Relaxed structures from a DFT study of interstitial Cu in MgO (Fm-3m)

They can include metastable forms and reference structures, such as a clean host or a free molecule. Learned potentials proposed many of the starting structures, and made any amorphous part.

A periodic cell (CuMg39O39, charge +2, net moment 1 μB), relaxed in DD-RSH-CAM:
79
Lattice="-6.306 4.204 6.306 -6.306 -6.306 4.204 6.306 4.204 6.306" pbc="T T T"
O -2.13 -2.074 2.059
O -0.022 0.016 2.09
Mg -2.107 0.084 2.157
Mg -4.203 -4.198 4.202
O -4.213 -2.09 4.227
Mg -2.109 -2.092 4.192
Mg -4.168 0.011 4.213
O -2.106 0.003 4.203
Mg -0.024 0.011 4.197
O -4.177 2.118 4.191
Mg -2.107 2.118 4.212
O -0.024 2.098 4.213
Mg 2.041 2.097 4.215
Mg -6.308 -4.219 6.315
O -4.173 -4.224 6.331
O -6.284 -2.202 6.326
Mg -4.095 -2.209 6.313
O -2.081 -2.137 6.327
O -4.092 -0.023 6.324
Mg -2.077 -0.001 6.307
O -0.025 0.008 6.307
Mg -4.146 2.139 6.304
O -2.103 2.118 6.309
Mg -0.051 2.109 6.32
O 1.963 2.147 6.328
O -6.173 2.247 6.275
Mg -5.914 -0.38 6.491
Mg 3.782 2.503 6.503
O -8.412 -2.085 8.403
O -4.215 -2.095 8.416
Mg -2.1 -2.055 8.419
Mg -8.438 0.004 8.406
O -6.308 0.008 8.355
O -2.094 0.011 8.418
Mg -0.012 0.015 8.416
Mg -6.3 2.135 8.401
O -4.206 2.111 8.404
Mg -2.106 2.082 8.386
O -0.032 2.134 8.448
Mg -4.247 4.212 8.374
O -2.111 4.212 8.412
Mg -0.025 4.214 8.402
O 2.066 4.217 8.42
Mg -6.341 -2.162 8.454
Mg -4.139 0.029 8.454
Mg 2.008 2.108 8.478
Mg -2.298 4.04 10.36
Mg 0.172 6.49 10.357
O -10.499 -2.067 10.505
Mg -8.426 -2.079 10.506
O -6.354 -2.065 10.513
Mg -4.339 -1.983 10.508
O -2.154 -1.983 10.528
Mg 0.011 -2.03 10.505
O -8.414 0.024 10.493
Mg -6.347 0.032 10.496
O -4.246 0.029 10.506
Mg -2.105 0.032 10.518
O 0.002 0.013 10.518
O -6.339 2.108 10.486
Mg -4.267 2.087 10.512
O -2.131 2.082 10.505
Mg -0.02 2.067 10.531
O -4.259 4.2 10.496
O -0.011 4.218 10.659
O -2.113 6.306 10.658
Cu -1.067 5.272 11.963
Mg -8.399 -0.013 12.591
O -6.321 0 12.612
Mg -4.192 0.017 12.59
O -2.117 0.018 12.618
Mg -6.323 2.136 12.583
O -4.246 2.095 12.611
Mg -2.142 2.059 12.619
O -2.26 4.088 12.582
Mg -4.288 4.196 12.617
O -6.306 2.144 14.705
Mg -4.179 2.154 14.715
O -4.222 4.234 14.714

A periodic cell (CuMg39O39, charge +1), relaxed in DD-RSH-CAM:
79
Lattice="-6.306 4.204 6.306 -6.306 -6.306 4.204 6.306 4.204 6.306" pbc="T T T"
Mg -1.892 -0.205 1.896
O -2.086 -2.137 2.086
O 0.038 -0.019 2.083
Cu -3.161 1.051 3.167
Mg -4.208 -4.208 4.203
O -4.223 -2.14 4.221
Mg -2.095 -2.116 4.211
Mg 0.019 -0.006 4.21
O 0.041 2.12 4.218
Mg 2.112 2.091 4.207
O -2.021 -0.075 4.271
O -4.289 2.181 4.272
Mg -4.429 -0.22 4.411
Mg -1.88 2.314 4.408
Mg -6.288 -4.203 6.294
O -4.206 -4.21 6.311
O -6.296 -2.096 6.308
O -2.115 -2.107 6.314
Mg -6.354 -0.001 6.344
O -4.221 -0.016 6.335
Mg -2.097 -0.002 6.32
O 0.007 0.01 6.314
O -6.32 2.096 6.312
Mg -4.212 2.112 6.312
O -2.086 2.12 6.334
O 2.112 2.089 6.301
Mg 2.097 4.192 6.292
Mg -4.199 -2.151 6.351
Mg 0.048 2.099 6.353
O 2.027 4.129 8.338
O -8.39 -2.068 8.419
Mg -6.257 -2.061 8.406
O -4.195 -2.105 8.416
Mg -2.1 -2.104 8.403
Mg -8.424 -0.001 8.405
O -6.307 -0.001 8.405
Mg -4.19 -0.001 8.404
O -2.105 -0.001 8.404
Mg -0.002 -0.002 8.405
Mg -6.261 2.062 8.404
O -4.196 2.103 8.393
Mg -2.1 2.102 8.406
O -0.007 2.089 8.417
Mg 2.098 2.08 8.405
Mg -4.196 4.212 8.399
O -2.101 4.21 8.409
Mg -0.019 4.193 8.401
O -10.5 -2.09 10.511
O -6.318 -2.099 10.499
O -2.087 -2.122 10.475
O -8.417 0.01 10.509
Mg -6.353 0 10.467
O -4.221 0.012 10.473
Mg -2.1 -0.003 10.489
O 0.003 -0.013 10.497
Mg -0.052 2.048 10.505
O -6.293 2.091 10.502
Mg -4.199 2.146 10.46
O -2.115 2.102 10.496
O -4.206 4.206 10.499
Mg -2.113 4.197 10.498
O -0.042 4.184 10.525
O -2.101 6.297 10.503
Mg -0.02 6.316 10.511
Mg -8.415 -2.056 10.553
Mg -4.418 0.207 12.401
O -2.029 0.064 12.54
Mg -8.417 0.004 12.618
O -6.345 0.015 12.591
Mg -6.355 2.15 12.611
O -4.222 2.135 12.59
Mg -2.099 2.112 12.599
Mg -4.206 4.204 12.607
O -2.111 4.191 12.608
Mg -2.109 6.259 12.565
O -6.315 2.113 14.7
Mg -4.211 2.121 14.712
O -4.204 4.202 14.711
Mg -6.261 2.102 16.765

A periodic cell (CuMg39O39, charge -1), relaxed in DD-RSH-CAM:
79
Lattice="-6.306 4.204 6.306 -6.306 -6.306 4.204 6.306 4.204 6.306" pbc="T T T"
Mg -1.886 -0.216 1.894
O -2.075 -2.169 2.076
O 0.062 -0.035 2.069
Cu -3.157 1.049 3.156
Mg -4.209 -4.203 4.205
O -4.236 -2.166 4.241
Mg -2.092 -2.118 4.218
Mg 0.022 -0.009 4.215
O 0.064 2.135 4.231
Mg 2.109 2.089 4.21
Mg -4.428 -0.222 4.412
O -1.913 -0.184 4.379
O -4.395 2.295 4.371
Mg -1.882 2.318 4.41
O 4.234 4.163 6.248
Mg -6.286 -4.199 6.289
O -4.202 -4.208 6.325
O -6.263 -2.063 6.315
Mg -6.349 0.003 6.344
Mg -2.094 0 6.32
O 0.039 0.016 6.346
O 2.122 2.049 6.268
O -6.354 2.088 6.344
Mg -4.215 2.118 6.308
Mg 2.094 4.186 6.296
Mg -4.198 -2.145 6.356
O -2.127 -2.14 6.354
O -4.23 -0.025 6.364
O -2.073 2.141 6.359
Mg 0.052 2.102 6.358
O 1.918 4.015 8.234
Mg -6.259 -2.06 8.402
O -4.191 -2.109 8.426
Mg -2.1 -2.105 8.409
O -8.38 -2.038 8.428
Mg -8.42 -0.002 8.405
O -6.307 -0.002 8.405
Mg -4.194 -0.001 8.405
O -2.118 0 8.405
Mg -0.005 -0.001 8.405
Mg -6.261 2.058 8.409
O -4.191 2.106 8.384
Mg -2.1 2.104 8.401
O -0.039 2.057 8.422
Mg 2.093 2.076 8.406
Mg -4.198 4.214 8.396
O -2.106 4.224 8.408
Mg -0.021 4.188 8.399
O -4.231 0.021 10.448
Mg -8.416 -2.051 10.548
O -6.35 -2.091 10.467
O -10.488 -2.05 10.544
O -8.421 0.017 10.513
Mg -6.349 -0.006 10.467
Mg -2.096 -0.003 10.488
O 0.034 -0.018 10.465
Mg -0.057 2.043 10.508
O -6.258 2.057 10.496
Mg -4.195 2.14 10.455
O -2.124 2.136 10.457
O -4.203 4.205 10.486
Mg -2.111 4.194 10.495
O -0.066 4.17 10.54
O -2.105 6.283 10.505
Mg -0.024 6.321 10.513
Mg -4.422 0.215 12.403
O -1.92 0.173 12.43
Mg -8.415 0.007 12.621
O -6.37 0.029 12.576
Mg -2.095 2.112 12.593
Mg -6.364 2.157 12.608
O -4.237 2.162 12.57
Mg -4.206 4.2 12.605
O -2.112 4.183 12.604
Mg -2.113 6.253 12.57
O -6.347 2.147 14.695
Mg -4.214 2.128 14.711
O -4.194 4.203 14.711
Mg -6.254 2.099 16.759

A periodic cell (CuMg39O39, net moment 1 μB), relaxed in DD-RSH-CAM:
79
Lattice="-6.306 4.204 6.306 -6.306 -6.306 4.204 6.306 4.204 6.306" pbc="T T T"
Mg -1.891 -0.212 1.89
O -2.081 -2.156 2.078
O 0.05 -0.025 2.073
Cu -3.158 1.048 3.156
Mg -4.209 -4.207 4.203
O -4.229 -2.156 4.228
Mg -2.097 -2.116 4.212
Mg 0.016 -0.008 4.208
O 0.051 2.124 4.226
Mg 2.108 2.089 4.208
O -1.985 -0.115 4.313
O -4.323 2.223 4.308
Mg -4.423 -0.219 4.413
Mg -1.888 2.314 4.41
Mg -6.291 -4.201 6.295
O -4.204 -4.209 6.317
O -6.288 -2.086 6.311
O -2.118 -2.119 6.33
Mg -6.352 -0.003 6.343
Mg -2.098 -0.002 6.319
O 0.016 0.01 6.324
O -6.329 2.092 6.321
Mg -4.211 2.113 6.311
O 2.114 2.072 6.288
Mg 2.096 4.19 6.293
Mg -4.202 -2.15 6.352
O -4.226 -0.022 6.353
O -2.08 2.128 6.351
Mg 0.047 2.099 6.354
O 1.987 4.085 8.295
O -8.386 -2.051 8.424
Mg -6.259 -2.062 8.406
O -4.193 -2.108 8.418
Mg -2.098 -2.105 8.404
Mg -8.425 -0.002 8.405
O -6.308 -0.002 8.404
Mg -4.191 -0.001 8.404
O -2.11 -0.001 8.404
Mg -0.003 -0.002 8.404
Mg -6.261 2.06 8.403
O -4.194 2.104 8.39
Mg -2.099 2.102 8.404
O -0.016 2.078 8.416
Mg 2.098 2.08 8.405
Mg -4.198 4.213 8.397
O -2.103 4.216 8.408
Mg -0.016 4.194 8.399
O -10.498 -2.075 10.522
O -6.328 -2.096 10.488
O -2.08 -2.131 10.459
O -8.419 0.012 10.511
Mg -6.351 0 10.467
O -4.226 0.018 10.456
Mg -2.1 -0.003 10.489
O 0.013 -0.014 10.486
Mg -0.051 2.047 10.505
O -6.284 2.081 10.498
Mg -4.2 2.145 10.458
O -2.117 2.114 10.48
O -4.205 4.206 10.492
Mg -2.111 4.195 10.495
O -0.054 4.175 10.53
O -2.104 6.29 10.503
Mg -0.017 6.313 10.512
Mg -8.413 -2.055 10.552
Mg -4.417 0.211 12.399
O -1.99 0.106 12.496
Mg -8.416 0.005 12.62
O -6.358 0.024 12.585
Mg -2.099 2.111 12.597
Mg -6.357 2.152 12.61
O -4.229 2.151 12.581
Mg -4.207 4.203 12.606
O -2.112 4.189 12.604
Mg -2.108 6.256 12.564
O -6.322 2.123 14.699
Mg -4.208 2.122 14.711
O -4.201 4.203 14.711
Mg -6.26 2.102 16.762

A periodic cell (CuMg39O39, charge +1), relaxed in HSE06:
79
Lattice="-6.306 4.204 6.306 -6.306 -6.306 4.204 6.306 4.204 6.306" pbc="T T T"
O -2.117 -2.086 2.142
Mg -2.096 0.041 2.146
O -0.011 0.005 2.1
Mg -4.2 -4.206 4.201
O -4.201 -2.113 4.215
Mg -2.106 -2.102 4.21
Mg -4.184 -0.008 4.202
O -2.103 0.005 4.209
Mg -0.013 0.004 4.195
O -4.157 2.117 4.182
Mg -2.089 2.106 4.207
O 0.001 2.092 4.208
Mg 2.082 2.099 4.196
Mg -6.299 -4.216 6.304
O -4.203 -4.22 6.295
O -6.289 -2.152 6.321
Mg -4.155 -2.155 6.303
O -2.089 -2.104 6.299
O -4.151 -0.019 6.321
Mg -2.086 -0.007 6.298
O 0.003 0.005 6.296
Mg -4.182 2.107 6.303
O -2.103 2.095 6.296
Mg -0.015 2.094 6.308
O 2.05 2.121 6.32
O -0.011 4.202 6.312
O -6.223 2.179 6.374
Mg -6.079 -0.224 6.514
Mg 3.98 2.314 6.514
Mg -6.308 -2.151 8.448
O -8.392 -2.105 8.409
O -4.209 -2.098 8.41
Mg -2.1 -2.089 8.402
Mg -8.412 0.001 8.423
O -6.292 -0.017 8.445
Mg -4.159 -0.002 8.444
O -2.094 -0.01 8.405
Mg 0 0.008 8.403
Mg -6.302 2.106 8.418
O -4.191 2.096 8.411
Mg -2.096 2.059 8.36
O -0.011 2.096 8.405
Mg -4.248 4.202 8.358
O -2.118 4.185 8.361
Mg 0.002 4.199 8.391
O 2.112 4.208 8.399
Mg 2.056 2.101 8.454
Mg -2.314 4 10.3
Mg 0.215 6.516 10.299
O 0.074 4.131 10.439
O -2.175 6.37 10.44
O -10.505 -2.094 10.493
Mg -8.412 -2.103 10.497
Mg -4.252 -2.062 10.508
O -2.12 -2.061 10.523
Mg 0.001 -2.082 10.505
O -8.405 -0.001 10.506
Mg -6.317 -0.001 10.507
O -4.202 0 10.507
Mg -2.086 0 10.507
O 0.004 -0.002 10.507
O -6.317 2.101 10.498
Mg -4.249 2.063 10.506
O -2.119 2.062 10.492
Mg 0 2.08 10.51
O -4.251 4.185 10.491
Cu -1.043 5.255 11.575
Mg -8.405 -0.006 12.59
O -6.287 0.013 12.568
Mg -4.157 0 12.57
O -2.09 0.006 12.61
Mg -6.311 2.146 12.566
O -4.215 2.095 12.605
Mg -2.105 2.084 12.613
Mg -4.224 4.204 12.614
O -2.182 4.129 12.677
O -6.285 2.145 14.694
Mg -4.154 2.15 14.711
O -4.211 4.217 14.719

A periodic cell (CuMg39O39, charge +1), relaxed in DD-RSH-CAM:
79
Lattice="-6.306 4.204 6.306 -6.306 -6.306 4.204 6.306 4.204 6.306" pbc="T T T"
O -2.118 -2.084 2.13
Mg -2.095 0.046 2.145
O -0.01 0.012 2.103
Mg -6.3 -6.287 4.202
Mg -4.202 -4.206 4.201
O -4.197 -2.115 4.213
Mg -2.103 -2.102 4.202
Mg -4.185 -0.011 4.197
O -2.103 0.006 4.205
Mg -0.008 0.008 4.195
O -4.165 2.117 4.183
Mg -2.093 2.106 4.21
O 0.002 2.096 4.209
Mg 2.085 2.103 4.192
Mg -6.302 -4.208 6.305
O -4.207 -4.217 6.293
Mg -4.152 -2.156 6.301
O -6.288 -2.14 6.323
O -2.089 -2.102 6.292
O -4.162 -0.02 6.321
Mg -2.091 -0.007 6.294
O 0.002 0.002 6.295
Mg -4.184 2.112 6.307
O -2.103 2.093 6.299
Mg -0.009 2.091 6.309
O 2.061 2.12 6.319
O -0.009 4.201 6.314
O -6.222 2.181 6.374
Mg -6.081 -0.22 6.513
Mg 3.982 2.314 6.51
O -8.395 -2.107 8.416
O -4.214 -2.096 8.41
Mg -2.105 -2.092 8.395
Mg -8.413 -0.002 8.422
O -6.289 -0.016 8.437
Mg -4.156 -0.001 8.446
O -2.093 -0.013 8.404
Mg 0.002 0 8.403
Mg -6.298 2.112 8.415
O -4.19 2.096 8.414
Mg -2.095 2.055 8.361
O -0.01 2.089 8.403
Mg -4.249 4.204 8.357
O -2.117 4.184 8.373
Mg 0.006 4.192 8.394
O 2.114 4.207 8.397
Mg -6.311 -2.151 8.453
Mg 2.054 2.099 8.455
Mg -2.312 3.999 10.304
Mg 0.214 6.513 10.299
O 0.075 4.129 10.44
O -2.175 6.37 10.438
O -10.501 -2.091 10.496
Mg -8.41 -2.104 10.505
Mg -4.253 -2.061 10.508
O -2.12 -2.068 10.521
O -8.405 -0.001 10.506
Mg -6.319 -0.001 10.506
O -4.203 -0.001 10.507
Mg -2.087 -0.001 10.508
O 0 -0.002 10.507
O -6.314 2.103 10.495
Mg -4.249 2.062 10.506
O -2.118 2.067 10.494
Mg 0.004 2.08 10.507
O -4.242 4.185 10.491
Cu -1.043 5.255 11.575
Mg -8.41 -0.003 12.591
O -6.289 0.012 12.575
Mg -4.157 0 12.569
O -2.093 0.01 12.611
Mg -6.311 2.146 12.562
O -4.217 2.091 12.604
Mg -2.109 2.088 12.619
Mg -4.223 4.198 12.618
O -2.183 4.13 12.679
O -6.288 2.135 14.692
Mg -4.155 2.15 14.713
O -4.21 4.214 14.722

A periodic cell (CuMg39O39, charge +2, atomic moments summing to 0.9 μB), relaxed in r2SCAN:
79
Lattice="-6.306 4.204 6.306 -6.306 -6.306 4.204 6.306 4.204 6.306" pbc="T T T"
Mg -1.932 -0.139 1.954
O -2.076 -2.116 2.098
O 0.05 0 2.09
Cu -3.135 1.073 3.564
Mg -4.202 -4.222 4.212
O -4.219 -2.195 4.223
Mg -2.068 -2.154 4.207
O -1.936 -0.125 4.18
Mg 0.091 -0.004 4.205
O 0.132 2.141 4.224
Mg 2.153 2.112 4.216
Mg -4.562 -0.347 4.392
Mg -1.71 2.474 4.409
Mg -6.245 -4.208 6.315
O -4.18 -4.211 6.313
O -6.294 -2.095 6.314
O -2.099 -2.082 6.297
O -4.203 0.005 6.283
Mg -2.078 0.01 6.314
O 0.016 0.031 6.302
O -6.299 2.111 6.299
Mg -4.201 2.127 6.312
O -2.072 2.129 6.293
O 2.134 2.131 6.341
Mg -4.173 -2.157 6.351
Mg -6.362 0.027 6.352
Mg 0.086 2.11 6.375
O -4.161 -2.072 8.412
Mg -2.085 -2.077 8.401
O -8.363 -1.989 8.424
Mg -6.188 -1.997 8.407
Mg -8.402 0.034 8.415
O -6.273 0.03 8.409
Mg -4.17 0.028 8.4
O -2.093 0.025 8.396
Mg 0.001 0.008 8.408
Mg -6.252 2.095 8.413
O -4.174 2.11 8.393
Mg -2.092 2.114 8.407
O 0.014 2.116 8.436
Mg 2.122 2.072 8.427
Mg -4.179 4.211 8.404
O -2.099 4.209 8.413
Mg -0.035 4.216 8.419
O 2.11 4.214 8.511
Mg -12.573 -2.099 10.476
O -10.489 -2.094 10.496
O -6.277 -2.092 10.521
Mg -4.182 -2.093 10.499
O -2.091 -2.095 10.502
O -8.397 0.012 10.516
Mg -6.316 0.014 10.49
O -4.192 0.001 10.5
Mg -2.107 -0.011 10.485
O -0.023 -0.021 10.532
Mg -0.09 2.009 10.519
O -6.267 2.096 10.511
Mg -4.187 2.132 10.485
O -2.119 2.073 10.53
O -4.177 4.214 10.513
Mg -2.127 4.205 10.513
O -0.104 4.187 10.529
O -2.103 6.324 10.511
Mg -0.066 6.337 10.504
O 1.959 6.46 10.485
Mg -8.403 -2.029 10.564
Mg -4.353 0.159 12.463
Mg -8.406 0.013 12.619
O -6.331 0.014 12.6
Mg -6.325 2.148 12.611
O -4.2 2.14 12.605
Mg -2.102 2.149 12.62
Mg -4.19 4.221 12.618
O -2.108 4.219 12.621
Mg -2.096 6.292 12.591
O -2.086 0.004 12.715
O -6.315 2.134 14.706
Mg -4.21 2.182 14.706
O -4.205 4.221 14.72
